Relaxed structures: TaC

In TaC, every C atom was replaced by Si or P. Each began in the structure of TaC, and the atoms and the lattice relaxed within its symmetry.

TaSi (Fm-3m), unstable to distortion according to a learned potential, relaxed in r2SCAN (GPAW):
{"group": "Fm-3m", "cell": {"a": 5.136}, "sites": [["Si", "4b", 0, 0, 0.5], ["Ta", "4a", 0, 0, 0]]}
